Relaxed structures: Ta3V3Rh2

Films of Ta3V3Rh2 with (10-10) faces were cut to different thicknesses. Each has the bulk's composition, and bare surfaces. Indices refer to the conventional cell of the ordered crystal (R32). On the cubic axes of the simpler crystal in which V and Ta aren't told apart, (10-10) is of the type {211}. The in-plane lattice was held at the bulk's, and all atoms relaxed.

Ta3V3Rh2 (R32), relaxed in r2SCAN:
{"group": "R32", "cell": {"a": 6.997, "c": 8.613}, "sites": [["Rh", "6c", 0, 0, 0.2515], ["Ta", "9d", 0, 0.2533, 0], ["V", "9e", 0, 0.7535, 0.5]]}

Ta3V3Rh2 (R32), relaxed in PBEsol:
{"group": "R32", "cell": {"a": 6.956, "c": 8.563}, "sites": [["Rh", "6c", 0, 0, 0.2514], ["Ta", "9d", 0, 0.2533, 0], ["V", "9e", 0, 0.7538, 0.5]]}

The (10-10) surface of Ta3V3Rh2 (R32), 4.0 Å film, relaxed in r2SCAN:
16
Lattice="6.9973 0 0 0 8.6125 0 0 0 16.0577" pbc="T T F"
Ta 1.263 0.171 6.616
Rh 3.715 0.984 6.987
Ta 1.787 2.997 7.086
V 5.681 3.966 7.14
V 5.157 7.487 7.094
Rh 3.504 5.368 7.167
Ta 0.631 5.911 7.349
V 6.252 1.135 7.78
V 2.753 7.477 8.277
Ta 4.129 2.702 8.709
Rh 0.006 3.245 8.891
V 2.182 4.646 8.918
V 1.658 1.125 8.963
Ta 5.285 5.615 8.972
Rh 0.217 7.629 9.07
Ta 4.761 8.441 9.442

The (10-10) surface of Ta3V3Rh2 (R32), 4.0 Å film, relaxed in PBEsol:
16
Lattice="6.9561 0 0 0 8.5628 0 0 0 16.0577" pbc="T T F"
Ta 1.223 0.152 6.63
Rh 3.674 0.958 6.991
Ta 1.795 2.957 7.084
V 5.652 3.919 7.119
V 5.124 7.436 7.106
Rh 3.515 5.299 7.172
Ta 0.647 5.856 7.362
V 6.195 1.157 7.789
V 2.717 7.406 8.269
Ta 4.125 2.707 8.695
Rh 0.037 3.264 8.886
V 2.174 4.644 8.938
V 1.646 1.127 8.952
Ta 5.273 5.606 8.974
Rh 0.196 7.604 9.067
Ta 4.701 8.41 9.427

The (10-10) surface of Ta3V3Rh2 (R32), 6.0 Å film, relaxed in r2SCAN:
24
Lattice="6.9973 0 0 0 8.6125 0 0 0 18.0658" pbc="T T F"
Ta 1.101 8.551 6.655
V 6.046 4.014 6.807
Ta 1.746 2.927 7.001
Rh 3.499 0.812 7.115
V 5.327 7.477 7.076
Rh 3.462 5.094 7.197
Ta 0.761 5.771 7.511
V 6.246 1.336 7.6
Ta 4.357 2.846 8.521
V 2.511 7.179 8.554
V 1.66 1.435 9.033
Rh 0.001 3.559 8.984
Ta 5.201 5.742 9.033
Rh 0.001 7.924 9.081
Ta 4.357 0.025 9.545
V 2.511 4.304 9.512
V 6.246 1.535 10.466
Ta 0.761 5.712 10.555
Rh 3.462 6.389 10.869
Rh 3.499 2.059 10.951
V 5.327 4.006 10.99
Ta 1.746 8.556 11.065
V 6.046 7.469 11.258
Ta 1.101 2.932 11.411

The (10-10) surface of Ta3V3Rh2 (R32), 6.0 Å film, relaxed in PBEsol:
24
Lattice="6.9561 0 0 0 8.5628 0 0 0 18.0658" pbc="T T F"
Ta 1.096 8.497 6.678
V 5.983 4.019 6.806
Ta 1.738 2.922 7.014
Rh 3.479 0.795 7.129
V 5.282 7.431 7.104
Rh 3.438 5.062 7.2
Ta 0.757 5.723 7.525
V 6.21 1.349 7.608
Ta 4.339 2.833 8.52
V 2.507 7.139 8.551
V 1.66 1.427 9.033
Rh 0.007 3.534 8.999
Ta 5.183 5.709 9.033
Rh 0.007 7.883 9.067
Ta 4.339 0.021 9.546
V 2.507 4.278 9.515
V 6.21 1.505 10.458
Ta 0.757 5.694 10.541
Rh 3.479 2.059 10.937
Rh 3.438 6.355 10.866
V 5.282 3.986 10.961
Ta 1.738 8.496 11.052
V 5.983 7.398 11.26
Ta 1.096 2.92 11.388

The (10-10) surface of Ta3V3Rh2 (R32), 8.0 Å film, relaxed in r2SCAN:
32
Lattice="6.9973 0 0 0 8.6125 0 0 0 20.0738" pbc="T T F"
Ta 1.069 8.572 6.686
V 6.11 4.015 6.789
Ta 1.706 2.92 6.991
V 5.375 7.53 7.011
Rh 3.498 0.769 7.11
Rh 3.455 5.041 7.173
Ta 0.785 5.769 7.49
V 6.239 1.353 7.596
Ta 4.354 2.823 8.479
V 2.565 7.154 8.534
Ta 5.225 5.789 8.966
V 1.673 1.51 9.08
Rh 6.976 3.569 9.065
Rh 0.001 7.945 9.123
Ta 4.356 0.001 9.536
V 2.592 4.258 9.524
Ta 0.858 5.741 10.538
V 6.091 1.484 10.55
Rh 3.477 2.173 11.008
V 5.172 4.232 10.993
Rh 3.5 6.409 10.951
Ta 1.726 8.565 11.108
V 6.064 7.2 11.54
Ta 0.855 2.919 11.595
V 2.74 4.389 12.477
Ta 4.283 8.585 12.584
Rh 6.954 0.701 12.901
Rh 6.996 4.973 12.964
Ta 5.205 2.822 13.083
V 1.876 6.824 13.063
V 2.611 1.726 13.285
Ta 4.568 5.782 13.388

The (10-10) surface of Ta3V3Rh2 (R32), 8.0 Å film, relaxed in PBEsol:
32
Lattice="6.9561 0 0 0 8.5628 0 0 0 20.0738" pbc="T T F"
Ta 1.063 8.503 6.72
V 6.042 3.995 6.784
Ta 1.687 2.912 7.011
V 5.363 7.47 7.043
Rh 3.48 0.757 7.132
Rh 3.427 5.011 7.18
Ta 0.773 5.717 7.503
V 6.205 1.369 7.605
Ta 4.332 2.815 8.486
V 2.556 7.106 8.54
Ta 5.201 5.748 8.972
V 1.666 1.493 9.09
Rh 6.945 3.543 9.084
Rh 0 7.901 9.124
V 2.576 4.236 9.533
Ta 4.332 8.557 9.54
V 6.054 1.473 10.541
Ta 0.854 5.714 10.534
Rh 3.478 6.371 10.949
Rh 3.467 2.166 10.99
V 5.144 4.215 10.984
Ta 1.723 8.523 11.102
V 6.034 7.165 11.534
Ta 0.854 2.894 11.588
V 2.727 4.339 12.469
Ta 4.251 8.554 12.571
Rh 6.905 0.697 12.894
Rh 0.002 4.952 12.942
V 1.885 6.802 13.031
Ta 5.165 2.797 13.063
V 2.563 1.713 13.29
Ta 4.541 5.768 13.354

The (10-10) surface of Ta3V3Rh2 (R32), 10.0 Å film, relaxed in r2SCAN:
40
Lattice="6.9973 0 0 0 8.6125 0 0 0 22.0819" pbc="T T F"
Ta 1.076 8.556 6.661
V 6.046 4.034 6.775
Ta 1.704 2.943 6.988
V 5.374 7.503 7.013
Rh 3.499 0.792 7.111
Rh 3.478 5.031 7.178
Ta 0.774 5.757 7.469
V 6.254 1.366 7.59
Ta 4.356 2.824 8.527
V 2.585 7.146 8.495
V 1.676 1.517 9.018
Ta 5.224 5.79 8.979
Rh 6.976 3.573 9.061
Rh 0.021 7.931 9.09
V 2.592 4.28 9.531
Ta 4.385 8.599 9.512
V 6.126 1.453 10.536
Ta 0.872 5.732 10.526
Ta 1.739 0 11.041
V 5.198 4.306 11.041
Rh 3.487 6.443 11.025
Rh 3.487 2.17 11.057
V 6.126 7.16 11.546
Ta 0.872 2.881 11.556
Ta 4.385 0.013 12.57
V 2.592 4.333 12.551
Rh 0.021 0.681 12.992
Rh 6.976 5.039 13.021
Ta 5.224 2.822 13.103
V 1.676 7.095 13.064
V 2.585 1.467 13.587
Ta 4.356 5.788 13.555
V 6.254 7.246 14.492
Ta 0.774 2.856 14.613
Rh 3.478 3.582 14.904
Rh 3.499 7.82 14.971
V 5.374 1.109 15.069
Ta 1.704 5.669 15.094
V 6.046 4.579 15.307
Ta 1.076 0.057 15.421

The (10-10) surface of Ta3V3Rh2 (R32), 10.0 Å film, relaxed in PBEsol:
40
Lattice="6.9561 0 0 0 8.5628 0 0 0 22.0819" pbc="T T F"
Ta 1.067 8.487 6.704
V 5.988 4.017 6.787
Ta 1.692 2.928 7.009
V 5.359 7.453 7.049
Rh 3.488 0.781 7.133
Rh 3.443 4.995 7.191
Ta 0.763 5.707 7.485
V 6.218 1.379 7.603
Ta 4.333 2.812 8.543
V 2.577 7.098 8.505
V 1.671 1.501 9.034
Ta 5.194 5.752 8.988
Rh 6.941 3.548 9.08
Rh 0.018 7.887 9.099
V 2.574 4.254 9.542
Ta 4.361 8.546 9.522
V 6.093 1.441 10.535
Ta 0.864 5.703 10.525
Ta 1.738 0 11.041
V 5.157 4.281 11.041
Rh 3.468 6.403 11.027
Rh 3.468 2.16 11.055
V 6.093 7.121 11.547
Ta 0.864 2.86 11.557
V 2.574 4.309 12.54
Ta 4.361 0.017 12.56
Rh 0.018 0.676 12.983
Rh 6.941 5.015 13.002
V 1.671 7.062 13.047
Ta 5.194 2.81 13.094
Ta 4.333 5.751 13.539
V 2.577 1.464 13.577
V 6.218 7.184 14.479
Ta 0.763 2.856 14.596
Rh 3.443 3.568 14.891
Rh 3.488 7.782 14.949
V 5.359 1.11 15.033
Ta 1.692 5.634 15.073
V 5.988 4.546 15.295
Ta 1.067 0.075 15.378
